Relaxed structures: Sb4Te5Se

In Sb4Te5Se, one Te atom in 20 (site 2 of 5) was replaced by Cl, As or Bi. All runs used one cell of 40 atoms, in which the atoms and the lattice relaxed.

Cl substituting for Te (site 2 of 5) in Sb4Te5Se (P1), 1 in 20, relaxed in PBEsol:
40
Lattice="-2.0683 10.9363 0.0454 -10.7071 -3.7156 -0.0426 -4.2183 4.8878 9.9069" pbc="T T T"
Te -8.558 -0.054 -0.008
Te -0.027 0.011 0
Te -10.655 3.574 0.046
Te -6.373 3.608 0.047
Sb -10.68 6.053 1.936
Sb -10.618 -1.321 1.983
Sb -8.499 2.354 2.012
Sb -4.258 2.457 2.022
Sb -6.312 6.024 2.015
Sb -2.122 6.113 1.96
Sb -4.122 9.661 2.08
Sb -8.556 9.764 2.051
Se -12.8 4.794 3.427
Se -4.209 4.841 3.443
Se -10.629 8.431 3.44
Se -6.428 1.138 3.461
Te -10.699 1.167 3.662
Te -8.505 4.825 3.671
Te -6.369 8.499 3.707
Te -4.152 12.138 3.73
Te -12.81 -0.034 6.222
Te -6.322 3.623 6.169
Te -10.684 3.659 6.221
Te -8.524 7.29 6.25
Te -4.203 7.327 6.238
Te -10.595 10.895 6.225
Te -6.354 10.937 6.288
Cl -12.664 7.342 6.584
Sb -8.502 2.421 7.811
Sb -12.809 2.41 7.926
Sb -6.367 6.063 7.853
Sb -15.007 5.982 7.98
Sb -8.497 9.718 7.978
Sb -12.734 9.79 8.038
Sb -6.298 13.377 8.007
Sb -10.553 6.015 8.087
Te -8.512 4.864 9.882
Te -6.3 8.517 9.914
Te -12.704 12.102 9.913
Te -8.474 12.183 9.921

As substituting for Te (site 2 of 5) in Sb4Te5Se (P1), 1 in 20, relaxed in PBEsol:
40
Lattice="-2.1018 10.9281 0.0613 -10.502 -3.6413 0.0253 -4.2433 4.9066 9.9365" pbc="T T T"
Te -0.037 0.024 0.025
Te -8.442 0.013 0.067
Te -4.202 0.007 0.078
Te -10.483 3.626 0.134
Te -2.068 3.64 0.112
Te -6.309 3.653 0.09
Te -8.393 7.261 0.144
Te -4.234 7.31 0.081
Sb -4.2 2.463 1.98
Sb -2.124 6.098 2.022
Sb -8.448 9.712 2.002
Sb -10.442 -1.266 2.116
Sb -8.31 2.37 2.112
Sb -6.247 6.029 2.109
Sb -10.553 6.079 2.055
Sb -4.177 9.694 2.106
Se -6.291 1.201 3.519
Se -4.194 4.847 3.543
Se -12.6 4.849 3.577
Se -10.506 8.472 3.589
Te -10.501 1.207 3.792
Te -8.41 4.851 3.796
Te -6.309 8.491 3.8
Te -4.153 12.1 3.861
Te -4.197 7.343 6.23
Te -12.692 0.066 6.263
Te -10.623 3.736 6.268
Te -6.321 3.695 6.263
As -12.649 7.347 6.323
Te -8.517 7.389 6.282
Te -10.503 10.952 6.294
Te -6.38 11.03 6.289
Sb -14.629 6.218 7.838
Sb -12.65 9.619 7.847
Sb -8.474 2.491 7.949
Sb -10.682 6.194 7.931
Sb -6.362 6.158 7.941
Sb -12.625 2.463 8.063
Sb -8.412 9.761 8.087
Sb -6.324 13.403 8.096

Bi substituting for Te (site 2 of 5) in Sb4Te5Se (P1), 1 in 20, relaxed in PBEsol:
40
Lattice="-2.1149 10.9971 0.022 -10.5548 -3.6618 0.0179 -4.2468 4.9046 9.906" pbc="T T T"
Te -8.478 0.036 0.062
Te -4.199 -0.004 0.108
Te -10.528 3.651 0.107
Te -6.388 3.685 0.066
Te -2.118 3.66 0.098
Te -8.445 7.336 0.122
Te -4.244 7.346 0.069
Te -2.147 11.008 0.061
Sb -4.296 2.53 1.931
Sb -10.595 6.095 2.007
Sb -2.114 6.126 1.967
Sb -8.496 9.778 1.958
Sb -10.49 -1.252 2.064
Sb -8.364 2.386 2.113
Sb -6.294 6.077 2.092
Sb -4.191 9.747 2.089
Se -6.334 1.242 3.501
Se -12.652 4.877 3.535
Se -4.247 4.892 3.491
Se -10.592 8.545 3.521
Te -10.562 1.214 3.766
Te -8.464 4.889 3.774
Te -6.355 8.553 3.755
Te -4.213 12.201 3.782
Bi -12.642 7.321 5.949
Te -12.755 0.074 6.245
Te -4.218 7.325 6.216
Te -10.53 11.024 6.242
Te -10.607 3.71 6.29
Te -6.322 3.668 6.26
Te -8.514 7.376 6.266
Te -6.418 11.04 6.265
Sb -12.707 9.754 7.742
Sb -14.758 6.164 7.785
Sb -6.343 6.131 7.92
Sb -8.461 2.464 7.951
Sb -10.583 6.148 7.967
Sb -8.457 9.781 8.047
Sb -12.668 2.471 8.056
Sb -6.334 13.438 8.058
